Relaxed structures: Al6As5Sb

In Al6As5Sb, one As atom in 20 (site 2 of 5) was replaced by Ge, Sn or Te. All runs used one cell of 48 atoms, in which the atoms and the lattice relaxed.

Ge substituting for As (site 2 of 5) in Al6As5Sb (P3m1), 1 in 20, spin-polarized, relaxed in PBE (VASP):
{"group": "P3m1", "cell": {"a": 8.202, "c": 20.263}, "sites": [["Al", "1a", 0, 0, 0.1643], ["Al", "1a", 0, 0, 0.6808], ["Al", "1b", "1/3", "2/3", 0.0034], ["Al", "1b", "1/3", "2/3", 0.4899], ["Al", "1c", "2/3", "1/3", 0.3264], ["Al", "1c", "2/3", "1/3", 0.8393], ["Al", "3d", 0.1638, 0.3276, 0.8396], ["Al", "3d", 0.1667, 0.3335, 0.3269], ["Al", "3d", 0.3324, 0.1662, 0.0017], ["Al", "3d", 0.3345, 0.1673, 0.4891], ["Al", "3d", 0.5001, 0.0002, 0.1645], ["Al", "3d", 0.5005, 0.0009, 0.6797], ["As", "1a", 0, 0, 0.2874], ["As", "1b", "1/3", "2/3", 0.1259], ["As", "1c", "2/3", "1/3", 0.4491], ["As", "1c", "2/3", "1/3", 0.9622], ["As", "3d", 0, 0.5, 0.2874], ["As", "3d", 0.0015, 0.5007, 0.8009], ["As", "3d", 0.1667, 0.3335, 0.4501], ["As", "3d", 0.1678, 0.3355, 0.9627], ["As", "3d", 0.3335, 0.1668, 0.1248], ["Ge", "1a", 0, 0, 0.8004], ["Sb", "1b", "1/3", "2/3", 0.6232], ["Sb", "3d", 0.3332, 0.1666, 0.6218]]}

Sn substituting for As (site 2 of 5) in Al6As5Sb (P3m1), 1 in 20, spin-polarized, relaxed in PBE (VASP):
{"group": "P3m1", "cell": {"a": 8.237, "c": 20.314}, "sites": [["Al", "1a", 0, 0, 0.165], ["Al", "1a", 0, 0, 0.6688], ["Al", "1b", "1/3", "2/3", 0.0067], ["Al", "1b", "1/3", "2/3", 0.4899], ["Al", "1c", "2/3", "1/3", 0.3258], ["Al", "1c", "2/3", "1/3", 0.8402], ["Al", "3d", 0.0005, 0.5002, 0.6778], ["Al", "3d", 0.1668, 0.3335, 0.3273], ["Al", "3d", 0.1716, 0.3432, 0.8426], ["Al", "3d", 0.3331, 0.1666, 0.0027], ["Al", "3d", 0.3366, 0.1683, 0.4882], ["Al", "3d", 0.5003, 0.0006, 0.1655], ["As", "1a", 0, 0, 0.2879], ["As", "1b", "1/3", "2/3", 0.1282], ["As", "1c", "2/3", "1/3", 0.4473], ["As", "1c", "2/3", "1/3", 0.9628], ["As", "3d", 0.0002, 0.5001, 0.2878], ["As", "3d", 0.1667, 0.3334, 0.4502], ["As", "3d", 0.1687, 0.3374, 0.965], ["As", "3d", 0.3336, 0.1668, 0.1255], ["As", "3d", 0.5003, 0.0005, 0.8], ["Sb", "1b", "1/3", "2/3", 0.6233], ["Sb", "3d", 0.34, 0.17, 0.6201], ["Sn", "1a", 0, 0, 0.7961]]}

Te substituting for As (site 2 of 5) in Al6As5Sb (P3m1), 1 in 20, relaxed in PBE (VASP):
{"group": "P3m1", "cell": {"a": 8.271, "c": 20.192}, "sites": [["Al", "1a", 0, 0, 0.1652], ["Al", "1a", 0, 0, 0.6636], ["Al", "1b", "1/3", "2/3", 0.0046], ["Al", "1b", "1/3", "2/3", 0.4888], ["Al", "1c", "2/3", "1/3", 0.3264], ["Al", "1c", "2/3", "1/3", 0.8418], ["Al", "3d", 0.0001, 0.5001, 0.165], ["Al", "3d", 0.0032, 0.5016, 0.6758], ["Al", "3d", 0.1665, 0.333, 0.3269], ["Al", "3d", 0.1797, 0.3594, 0.8437], ["Al", "3d", 0.3349, 0.1674, 0.0033], ["Al", "3d", 0.3349, 0.1674, 0.4881], ["As", "1a", 0, 0, 0.2881], ["As", "1b", "1/3", "2/3", 0.1269], ["As", "1c", "2/3", "1/3", 0.4494], ["As", "1c", "2/3", "1/3", 0.9638], ["As", "3d", 0.0002, 0.5001, 0.2881], ["As", "3d", 0.1667, 0.3333, 0.4506], ["As", "3d", 0.167, 0.3339, 0.965], ["As", "3d", 0.3332, 0.1666, 0.126], ["As", "3d", 0.5016, 0.0032, 0.7992], ["Sb", "1b", "1/3", "2/3", 0.6223], ["Sb", "3d", 0.341, 0.1705, 0.6218], ["Te", "1a", 0, 0, 0.7984]]}
